Relaxed structures from a DFT study of interstitial O in BN (F-43m)

They can include metastable forms, forms that only their symmetry keeps from distorting, and reference structures, such as a clean host or a free molecule. Many lattices were held, and may come from another functional.

A supercell with the defect (32 B, 32 N and 1 O atoms, charge -2), relaxed in r2SCAN:
65
Lattice="0 7.2267 0 -7.2267 0 0 0 0 7.2267" pbc="T T T"
B -3.571 0 0
B -1.847 1.809 0
B -3.614 3.613 0.001
B 0 3.655 0
B -5.418 5.38 0
B -1.804 5.423 0.001
N -2.711 0.902 0.932
N -4.501 2.725 0.921
N -0.904 2.708 0.904
N -6.324 4.516 0.932
N -2.711 4.516 0.907
N -4.518 6.323 0.904
N -0.921 6.306 0.921
N -6.324 0.902 1.1
B -5.418 0 1.847
B -3.614 1.809 1.804
B 0 1.809 1.847
B -5.417 3.613 1.804
B -1.804 3.613 1.804
B -3.614 5.422 1.804
B -0.001 5.423 1.804
B -1.804 7.226 1.804
N -4.489 0.902 2.711
N -0.932 0.902 2.711
N -6.324 2.737 2.711
N -2.711 2.712 2.711
N -4.515 4.516 2.711
N -0.907 4.516 2.711
N -6.324 6.294 2.711
N -2.711 6.319 2.711
B 0 0 3.571
B -5.418 1.809 3.571
B -1.804 1.809 3.614
B -3.614 3.613 3.614
B -0.001 3.613 3.614
B -5.417 5.423 3.614
B -1.804 5.422 3.614
B -3.614 7.226 3.614
N -6.324 0.902 4.322
N -2.711 0.902 4.489
N -4.518 2.709 4.518
N -0.921 2.725 4.501
N -6.324 4.516 4.489
N -2.711 4.516 4.515
N -4.501 6.306 4.501
N -0.904 6.323 4.518
B -1.847 0 5.418
B -3.571 1.809 5.418
B -1.804 3.613 5.417
B -5.418 3.655 5.418
B -3.614 5.423 5.417
B 0 5.38 5.418
B -5.468 0.05 5.468
B -7.177 1.759 5.468
O -6.323 0.903 6.323
N -4.322 0.902 6.324
N -1.1 0.902 6.324
N -2.711 2.737 6.324
N -6.324 2.905 6.324
N -4.489 4.516 6.324
N -0.932 4.516 6.324
N -6.324 6.127 6.324
N -2.711 6.294 6.324
B -7.177 0.05 7.177
B -5.468 1.759 7.177

A supercell with the defect (108 B, 108 N and 1 O atoms, charge -2), relaxed in r2SCAN:
217
Lattice="0 10.84 0 -10.84 0 0 0 0 10.84" pbc="T T T"
B -7.179 0 0
B -5.414 1.812 0.005
B -1.854 1.806 -0.001
B -7.226 3.614 0.009
B 0 3.661 0
B -9.028 5.426 0.005
B -5.418 5.422 0.002
B -3.616 7.224 0.002
B -0.005 7.221 0.005
B -9.034 8.986 -0.001
B -1.808 9.032 0.008
B -3.619 10.835 0.005
N -6.297 0.904 0.925
N -2.736 0.902 0.925
N -8.107 2.733 0.926
N -4.515 2.716 0.91
N -0.906 2.712 0.906
N -9.936 4.543 0.925
N -6.314 4.526 0.909
N -2.714 4.521 0.906
N -8.124 6.325 0.91
N -4.517 6.323 0.907
N -0.91 6.322 0.91
N -9.938 8.104 0.925
N -6.319 8.126 0.906
N -2.719 8.121 0.909
N -8.128 9.934 0.906
N -4.518 9.93 0.91
N -0.926 9.914 0.926
N -9.937 0.903 1.105
B -5.415 0.002 1.815
B -7.225 1.815 1.808
B -3.618 1.804 1.815
B -9.025 3.615 1.808
B -5.419 3.616 1.809
B -1.802 3.609 1.802
B -10.838 5.425 1.815
B -7.224 5.421 1.809
B -3.613 5.42 1.808
B -9.036 7.222 1.815
B -5.42 7.227 1.808
B -1.809 7.226 1.809
B -7.231 9.038 1.802
B -3.614 9.031 1.809
B -0.008 9.032 1.808
B -1.807 10.832 1.807
B -9.034 0.001 1.854
B 0.001 1.806 1.854
N -8.108 0.904 2.736
N -4.517 0.903 2.721
N -0.925 0.902 2.736
N -9.936 2.732 2.736
N -6.314 2.715 2.719
N -2.714 2.713 2.714
N -8.125 4.526 2.719
N -4.516 4.52 2.713
N -0.906 4.521 2.714
N -9.937 6.323 2.721
N -6.32 6.324 2.713
N -2.713 6.322 2.713
N -8.127 8.126 2.714
N -4.518 8.127 2.713
N -0.909 8.121 2.719
N -9.938 9.915 2.736
N -6.319 9.934 2.714
N -2.719 9.931 2.719
B -7.218 0.002 3.618
B -9.028 1.812 3.619
B -5.418 1.808 3.616
B -1.815 1.804 3.618
B -10.838 3.622 3.618
B -7.224 3.616 3.614
B -3.613 3.615 3.613
B -9.032 5.422 3.616
B -5.419 5.421 3.614
B -1.808 5.42 3.613
B -7.225 7.227 3.613
B -3.614 7.226 3.614
B -0.002 7.224 3.616
B -9.036 9.025 3.618
B -5.42 9.032 3.613
B -1.809 9.031 3.614
B -3.616 10.838 3.616
B -0.005 10.835 3.619
N -9.937 0.903 4.517
N -6.312 0.903 4.517
N -2.721 0.903 4.517
N -8.124 2.716 4.518
N -4.517 2.714 4.517
N -0.91 2.716 4.515
N -9.937 4.528 4.517
N -6.32 4.52 4.518
N -2.713 4.52 4.516
N -8.126 6.323 4.517
N -4.517 6.323 4.517
N -0.907 6.323 4.517
N -9.937 8.119 4.517
N -6.32 8.127 4.516
N -2.713 8.127 4.518
N -8.124 9.93 4.515
N -4.517 9.933 4.517
N -0.91 9.93 4.518
B -1.815 0.002 5.415
B -7.218 1.804 5.415
B -3.616 1.808 5.418
B -0.005 1.812 5.414
B -9.036 3.622 5.415
B -5.42 3.615 5.42
B -1.809 3.616 5.419
B -7.225 5.42 5.42
B -3.614 5.421 5.419
B -0.002 5.422 5.418
B -9.032 7.224 5.418
B -5.419 7.226 5.419
B -1.808 7.227 5.42
B -10.838 9.025 5.415
B -7.224 9.031 5.419
B -3.613 9.032 5.42
B -9.028 10.835 5.414
B -5.418 10.838 5.418
N -8.109 0.902 6.297
N -4.517 0.903 6.312
N -0.925 0.904 6.297
N -9.938 2.731 6.297
N -6.319 2.712 6.319
N -2.719 2.715 6.314
N -8.128 4.52 6.319
N -4.518 4.52 6.32
N -0.909 4.526 6.314
N -9.937 6.323 6.312
N -6.32 6.322 6.32
N -2.713 6.324 6.32
N -8.125 8.121 6.314
N -4.516 8.127 6.32
N -0.906 8.126 6.319
N -9.936 9.915 6.297
N -6.314 9.931 6.314
N -2.714 9.934 6.319
B -3.618 0.002 7.218
B 0 0 7.179
B -9.034 1.806 7.179
B -5.415 1.804 7.218
B -1.808 1.815 7.225
B -7.232 3.608 7.232
B -3.614 3.616 7.224
B -0.009 3.614 7.226
B -9.036 5.425 7.218
B -5.42 5.42 7.225
B -1.809 5.421 7.224
B -10.838 7.222 7.218
B -7.224 7.226 7.224
B -3.613 7.227 7.225
B -9.025 9.032 7.225
B -5.419 9.031 7.224
B -1.802 9.038 7.231
B -7.226 10.831 7.226
N -9.937 0.903 7.928
N -6.297 0.902 8.109
N -2.736 0.904 8.108
N -8.128 2.712 8.128
N -4.518 2.716 8.124
N -0.926 2.733 8.107
N -9.938 4.543 8.109
N -6.319 4.52 8.128
N -2.719 4.526 8.125
N -8.124 6.322 8.124
N -4.517 6.323 8.126
N -0.91 6.325 8.124
N -9.936 8.104 8.108
N -6.314 8.121 8.125
N -2.714 8.126 8.127
N -8.107 9.914 8.107
N -4.515 9.93 8.124
N -0.906 9.934 8.128
B -1.854 0.001 9.034
B -7.179 1.806 9.034
B -3.619 1.812 9.028
B -5.415 3.622 9.036
B -1.808 3.615 9.025
B -9.034 3.661 9.034
B -7.218 5.425 9.036
B -3.616 5.422 9.032
B -0.005 5.426 9.028
B -9.028 7.221 9.028
B -5.418 7.224 9.032
B -1.815 7.222 9.036
B -7.225 9.032 9.025
B -3.618 9.025 9.036
B 0.001 8.986 9.034
B -5.414 10.835 9.028
B -9.083 0.05 9.083
B -10.79 1.757 9.083
O -9.936 0.904 9.936
N -7.928 0.903 9.937
N -4.517 0.903 9.937
N -1.105 0.903 9.937
N -6.297 2.731 9.938
N -2.736 2.732 9.936
N -9.937 2.912 9.937
N -8.109 4.543 9.938
N -4.517 4.528 9.937
N -0.925 4.543 9.936
N -9.937 6.323 9.937
N -6.312 6.323 9.937
N -2.721 6.323 9.937
N -8.108 8.104 9.936
N -4.517 8.119 9.937
N -0.925 8.104 9.938
N -9.937 9.735 9.937
N -6.297 9.915 9.936
N -2.736 9.915 9.938
B -10.79 0.05 10.79
B -9.083 1.757 10.79
B -3.618 3.622 10.838
B -1.815 5.425 10.838
B -7.218 7.222 10.838
B -5.415 9.025 10.838

A supercell with the defect (32 B, 32 N and 1 O atoms, charge -2), relaxed in HSE06 with r2SCAN's correction to the forces for the k-mesh:
65
Lattice="0 7.1949 0 -7.1949 0 0 0 0 7.1949" pbc="T T T"
B -1.839 1.802 0.001
B -3.598 3.597 0.001
B -0.001 3.64 0.001
B -5.393 5.356 0.002
B -1.796 5.399 0.001
B -3.555 7.193 0.001
N -2.699 0.898 0.928
N -4.481 2.713 0.916
N -0.9 2.697 0.9
N -6.296 4.496 0.928
N -2.699 4.496 0.903
N -4.498 6.295 0.9
N -0.917 6.278 0.917
N -6.296 0.898 1.093
B -3.598 1.802 1.796
B -0.001 1.802 1.839
B -5.393 3.597 1.796
B -1.797 3.597 1.797
B -3.598 5.398 1.797
B -0.001 5.399 1.796
B -5.393 7.193 1.839
B -1.796 7.193 1.796
N -4.47 0.898 2.699
N -0.928 0.898 2.699
N -6.296 2.725 2.699
N -2.699 2.7 2.699
N -4.495 4.496 2.699
N -0.903 4.496 2.699
N -6.296 6.267 2.699
N -2.699 6.292 2.699
B -5.393 1.802 3.555
B -1.796 1.802 3.598
B -3.598 3.597 3.598
B -0.001 3.597 3.598
B -5.393 5.399 3.598
B -1.797 5.398 3.598
B -3.598 7.193 3.598
B -0.001 7.193 3.555
N -6.296 0.898 4.306
N -2.699 0.898 4.47
N -4.498 2.697 4.498
N -0.916 2.713 4.481
N -6.296 4.496 4.47
N -2.699 4.496 4.495
N -4.481 6.278 4.481
N -0.9 6.295 4.498
B -5.444 0.05 5.444
B -7.145 1.751 5.444
B -3.555 1.802 5.393
B -5.393 3.64 5.393
B -1.796 3.597 5.393
B -3.598 5.399 5.393
B -0.001 5.356 5.393
B -1.839 7.193 5.393
O -6.296 0.899 6.296
N -4.306 0.898 6.296
N -1.093 0.898 6.296
N -2.699 2.725 6.296
N -6.296 2.889 6.296
N -4.47 4.496 6.296
N -0.928 4.496 6.296
N -6.296 6.102 6.296
N -2.699 6.267 6.296
B -7.145 0.05 7.145
B -5.444 1.751 7.145

A supercell with the defect (32 B, 32 N and 1 O atoms, charge -2), relaxed in PBEsol with r2SCAN's correction to the forces for the k-mesh:
65
Lattice="0 7.2134 0 -7.2134 0 0 0 0 7.2134" pbc="T T T"
B -1.844 1.807 0.002
B -3.607 3.606 0.001
B -0.002 3.65 0.002
B -5.406 5.369 0.002
B -1.801 5.412 0.001
B -3.564 7.211 0.002
N -2.706 0.901 0.931
N -4.493 2.72 0.919
N -0.903 2.704 0.903
N -6.313 4.507 0.931
N -2.706 4.507 0.906
N -4.509 6.31 0.903
N -0.919 6.294 0.919
N -6.313 0.9 1.098
B -3.607 1.806 1.801
B -0.002 1.807 1.844
B -5.407 3.606 1.801
B -1.801 3.607 1.801
B -3.607 5.412 1.801
B -0.001 5.412 1.801
B -5.406 7.211 1.844
B -1.801 7.212 1.801
N -4.481 0.901 2.706
N -0.931 0.901 2.706
N -6.313 2.733 2.706
N -2.706 2.707 2.706
N -4.507 4.507 2.706
N -0.906 4.507 2.706
N -6.313 6.282 2.706
N -2.706 6.308 2.706
B -5.406 1.807 3.564
B -1.801 1.806 3.607
B -3.607 3.606 3.607
B -0.001 3.606 3.607
B -5.407 5.412 3.607
B -1.801 5.412 3.607
B -3.607 7.212 3.607
B -0.002 7.211 3.564
N -6.313 0.9 4.314
N -2.706 0.901 4.481
N -4.509 2.704 4.509
N -0.919 2.72 4.493
N -6.313 4.507 4.481
N -2.706 4.507 4.507
N -4.493 6.294 4.493
N -0.903 6.31 4.509
B -3.564 1.807 5.406
B -5.406 3.65 5.406
B -1.801 3.606 5.407
B -3.607 5.412 5.407
B -0.002 5.369 5.406
B -1.844 7.211 5.406
B -5.454 0.047 5.454
B -7.167 1.759 5.454
O -6.311 0.902 6.311
N -4.314 0.9 6.313
N -1.098 0.9 6.313
N -2.706 2.733 6.313
N -6.313 2.9 6.313
N -4.481 4.507 6.313
N -0.931 4.507 6.313
N -6.313 6.115 6.313
N -2.706 6.282 6.313
B -7.167 0.047 7.167
B -5.454 1.759 7.167
